Relaxed structures: Cs6AlSb3

In Cs6AlSb3, one Sb atom in 12 (8-fold site) was replaced by Ge or Sn. All runs used one cell of 40 atoms, in which the atoms and the lattice relaxed.

Cs6AlSb3 (P21/m), relaxed in HSE06:
{"group": "P2_1/m", "cell": {"a": 11.064, "b": 6.57, "c": 12.834, "beta": 101.09}, "sites": [["Al", "2e", 0.1767, 0.75, 0.279], ["Cs", "2e", 0.0417, 0.25, 0.0768], ["Cs", "2e", 0.0573, 0.25, 0.4535], ["Cs", "2e", 0.244, 0.75, 0.7771], ["Cs", "2e", 0.3646, 0.25, 0.9788], ["Cs", "2e", 0.3788, 0.25, 0.3242], ["Cs", "2e", 0.4085, 0.25, 0.6328], ["Sb", "2e", 0.0649, 0.25, 0.7687], ["Sb", "2e", 0.286, 0.75, 0.4809], ["Sb", "2e", 0.3106, 0.75, 0.1257]]}

Ge substituting for Sb (8-fold site) in Cs6AlSb3 (P21/m), 1 in 12, spin-polarized, relaxed in HSE06:
40
Lattice="-11.0667 6.569 0.019 11.0667 6.569 -0.019 2.4842 -6.569 -12.5724" pbc="T T T"
Cs -1.62 1.632 -12.289
Cs 9.447 1.652 -12.308
Cs 2.736 4.927 -11.658
Cs 2.762 -1.642 -11.591
Sb -5.475 1.618 -10.991
Sb 5.592 1.667 -11.01
Cs -0.769 4.927 -9.785
Cs -0.768 -1.642 -9.745
Sb 1.191 1.645 -9.664
Sb 12.257 1.639 -9.683
Al 3.743 1.647 -9.067
Al -7.323 1.637 -9.048
Cs 5.867 -1.642 -8.52
Cs 5.875 4.927 -8.507
Cs -2.96 1.642 -7.952
Cs 8.107 1.643 -7.971
Cs 2.014 4.927 -6.879
Cs 2.01 -1.642 -6.825
Sb 4.458 1.628 -6.523
Sb -6.609 1.656 -6.504
Sb -1.962 4.927 -6.057
Sb 9.141 4.927 -6.042
Cs 0.465 1.671 -5.721
Cs 0.465 8.183 -5.721
Cs -5.529 4.927 -4.606
Cs 5.467 4.927 -4.61
Cs -3.34 1.588 -4.048
Cs -3.34 8.265 -4.048
Al -1.261 4.927 -3.513
Al 9.874 4.927 -3.466
Ge -9.855 4.927 -2.885
Sb 1.292 4.927 -2.914
Cs 3.211 1.617 -2.819
Cs 3.211 8.236 -2.819
Sb -3.105 4.927 -1.567
Sb 7.944 4.927 -1.553
Cs -0.31 1.683 -0.973
Cs -0.31 8.17 -0.973
Cs -6.995 4.927 -0.311
Cs 4.086 4.927 -0.282

Ge substituting for Sb (8-fold site) in Cs6AlSb3 (P21/m), 1 in 12, spin-polarized, relaxed in PBEsol:
40
Lattice="-10.79 6.4355 0.0444 10.79 6.4355 -0.0444 2.4516 -6.4355 -12.311" pbc="T T T"
Cs -1.591 1.597 -12.057
Cs 9.199 1.621 -12.101
Cs 2.707 4.827 -11.423
Cs 2.731 -1.609 -11.347
Sb -5.315 1.582 -10.786
Sb 5.475 1.635 -10.83
Cs -0.795 -1.609 -9.611
Cs -0.793 4.827 -9.646
Sb 1.106 1.611 -9.457
Sb 11.896 1.607 -9.502
Al 3.655 1.617 -8.881
Al -7.135 1.601 -8.836
Cs 5.746 -1.609 -8.337
Cs 5.762 4.827 -8.318
Cs -2.819 1.609 -7.804
Cs 7.971 1.609 -7.848
Cs 1.951 4.827 -6.789
Cs 1.961 -1.609 -6.737
Sb 4.376 1.6 -6.35
Sb -6.414 1.618 -6.306
Sb -1.913 4.827 -5.967
Sb 8.93 4.827 -5.966
Cs 0.497 1.635 -5.549
Cs 0.497 8.019 -5.549
Cs -5.426 4.827 -4.466
Cs 5.297 4.827 -4.497
Cs -3.252 1.555 -3.973
Cs -3.252 8.098 -3.973
Al -1.207 4.827 -3.437
Al 9.66 4.827 -3.399
Sb 1.342 4.827 -2.858
Ge -9.52 4.827 -2.81
Cs 3.194 1.577 -2.699
Cs 3.194 8.076 -2.699
Sb -3.021 4.827 -1.484
Sb 7.745 4.827 -1.499
Cs -0.314 1.649 -0.95
Cs -0.314 8.005 -0.95
Cs -6.798 4.827 -0.277
Cs 4.017 4.827 -0.253

Ge substituting for Sb (8-fold site) in Cs6AlSb3 (P21/m), 1 in 12, spin-polarized, relaxed in r2SCAN:
40
Lattice="-10.9799 6.5613 0.0225 10.9799 6.5613 -0.0225 2.4687 -6.5613 -12.5507" pbc="T T T"
Cs -1.628 1.63 -12.285
Cs 9.352 1.651 -12.307
Cs 2.755 -1.64 -11.568
Cs 2.733 4.921 -11.647
Sb -5.432 1.613 -10.978
Sb 5.548 1.667 -11.001
Cs -0.819 -1.64 -9.782
Cs -0.818 4.921 -9.818
Sb 12.127 1.637 -9.659
Sb 1.147 1.643 -9.636
Al 3.704 1.648 -9.05
Al -7.275 1.633 -9.028
Cs 5.844 -1.64 -8.487
Cs 5.858 4.921 -8.467
Cs 8.109 1.641 -7.972
Cs -2.871 1.64 -7.95
Cs 1.973 -1.64 -6.858
Cs 1.97 4.921 -6.917
Sb 4.433 1.629 -6.512
Sb -6.546 1.652 -6.489
Sb -1.956 4.921 -6.043
Sb 9.071 4.921 -6.031
Cs 0.493 1.667 -5.659
Cs 0.493 8.175 -5.659
Cs -5.553 4.921 -4.581
Cs 5.366 4.921 -4.59
Cs -3.333 1.587 -4.061
Cs -3.333 8.254 -4.061
Al -1.24 4.921 -3.506
Al 9.819 4.921 -3.459
Ge -9.74 4.921 -2.888
Sb 1.318 4.921 -2.917
Cs 3.242 1.613 -2.765
Cs 3.242 8.229 -2.765
Sb -3.08 4.921 -1.555
Sb 7.887 4.921 -1.547
Cs -0.319 1.68 -0.972
Cs -0.319 8.162 -0.972
Cs -6.926 4.921 -0.307
Cs 4.076 4.921 -0.263

Sn substituting for Sb (8-fold site) in Cs6AlSb3 (P21/m), 1 in 12, spin-polarized, relaxed in HSE06:
40
Lattice="-11.0934 6.5848 0.0201 11.0934 6.5848 -0.0201 2.4914 -6.5848 -12.6206" pbc="T T T"
Cs 9.482 1.651 -12.354
Cs -1.611 1.642 -12.334
Cs 2.731 4.939 -11.673
Cs 2.762 -1.646 -11.623
Sb -5.485 1.626 -11.021
Sb 5.608 1.666 -11.041
Cs -0.788 -1.646 -9.794
Cs -0.768 4.939 -9.784
Sb 1.198 1.645 -9.704
Sb 12.291 1.648 -9.724
Al -7.338 1.642 -9.084
Al 3.756 1.65 -9.104
Cs 5.867 4.939 -8.558
Cs 5.899 -1.646 -8.532
Cs -2.972 1.645 -7.976
Cs 8.122 1.648 -7.996
Cs 2.025 -1.646 -6.968
Cs 2.011 4.939 -6.876
Sb 4.465 1.634 -6.56
Sb -6.628 1.659 -6.54
Sb -1.974 4.939 -6.063
Sb 9.141 4.939 -6.092
Cs 0.484 1.654 -5.731
Cs 0.484 8.224 -5.731
Cs 5.518 4.939 -4.674
Cs -5.617 4.939 -4.61
Cs -3.358 1.641 -4.072
Cs -3.358 8.236 -4.072
Al -1.265 4.939 -3.52
Al 9.756 4.939 -3.501
Sn -9.827 4.939 -2.942
Sb 1.285 4.939 -2.911
Cs 3.313 1.727 -2.822
Cs 3.313 8.15 -2.822
Sb -3.115 4.939 -1.578
Sb 7.873 4.939 -1.577
Cs -0.286 1.705 -0.974
Cs -0.286 8.172 -0.974
Cs -6.954 4.939 -0.26
Cs 4.076 4.939 -0.244

Sn substituting for Sb (8-fold site) in Cs6AlSb3 (P21/m), 1 in 12, spin-polarized, relaxed in PBEsol:
40
Lattice="-10.8176 6.4522 0.0502 10.8176 6.4522 -0.0502 2.4645 -6.4522 -12.3524" pbc="T T T"
Cs -1.581 1.598 -12.089
Cs 9.236 1.628 -12.139
Cs 2.736 -1.613 -11.39
Cs 2.699 4.839 -11.443
Sb 5.494 1.639 -10.859
Sb -5.324 1.587 -10.809
Cs -0.788 4.839 -9.654
Cs -0.799 -1.613 -9.64
Sb 1.117 1.61 -9.494
Sb 11.935 1.616 -9.544
Al -7.148 1.606 -8.864
Al 3.67 1.62 -8.914
Cs 5.773 -1.613 -8.352
Cs 5.762 4.839 -8.368
Cs 7.991 1.613 -7.873
Cs -2.826 1.613 -7.823
Cs 1.977 -1.613 -6.849
Cs 1.954 4.839 -6.794
Sb 4.39 1.605 -6.384
Sb -6.427 1.621 -6.334
Sb -1.918 4.839 -5.975
Sb 8.942 4.839 -6.002
Cs 0.519 1.627 -5.56
Cs 0.519 8.051 -5.56
Cs 5.348 4.839 -4.558
Cs -5.492 4.839 -4.472
Cs -3.267 1.602 -3.994
Cs -3.267 8.076 -3.994
Al -1.206 4.839 -3.445
Al 9.538 4.839 -3.412
Sn -9.499 4.839 -2.867
Sb 1.341 4.839 -2.859
Cs 3.303 1.684 -2.695
Cs 3.303 7.995 -2.695
Sb -3.027 4.839 -1.496
Sb 7.663 4.839 -1.508
Cs -0.297 1.667 -0.954
Cs -0.297 8.012 -0.954
Cs -6.755 4.839 -0.218
Cs 4 4.839 -0.212

Sn substituting for Sb (8-fold site) in Cs6AlSb3 (P21/m), 1 in 12, spin-polarized, relaxed in r2SCAN:
40
Lattice="-11.0045 6.577 0.0248 11.0045 6.577 -0.0248 2.477 -6.577 -12.5982" pbc="T T T"
Cs 9.386 1.654 -12.353
Cs -1.619 1.634 -12.329
Cs 2.724 4.933 -11.663
Cs 2.753 -1.644 -11.603
Sb -5.44 1.621 -11.005
Sb 5.564 1.668 -11.03
Cs -0.834 -1.644 -9.823
Cs -0.82 4.933 -9.828
Sb 1.154 1.644 -9.676
Sb 12.158 1.644 -9.701
Al -7.289 1.638 -9.061
Al 3.716 1.65 -9.086
Cs 5.87 -1.644 -8.5
Cs 5.85 4.933 -8.519
Cs -2.88 1.645 -7.974
Cs 8.125 1.643 -7.999
Cs 1.983 -1.644 -6.988
Cs 1.97 4.933 -6.924
Sb 4.442 1.633 -6.548
Sb -6.562 1.655 -6.523
Sb -1.96 4.933 -6.055
Sb 9.067 4.933 -6.077
Cs 0.513 1.658 -5.672
Cs 0.513 8.207 -5.672
Cs 5.407 4.933 -4.653
Cs -5.621 4.933 -4.59
Cs -3.35 1.637 -4.088
Cs -3.35 8.228 -4.088
Al -1.238 4.933 -3.518
Al 9.692 4.933 -3.488
Sn -9.712 4.933 -2.94
Sb 1.317 4.933 -2.921
Cs 3.351 1.723 -2.762
Cs 3.351 8.142 -2.762
Sb -3.084 4.933 -1.569
Sb 7.81 4.933 -1.565
Cs -0.299 1.702 -0.974
Cs -0.299 8.164 -0.974
Cs -6.881 4.933 -0.243
Cs 4.06 4.933 -0.22
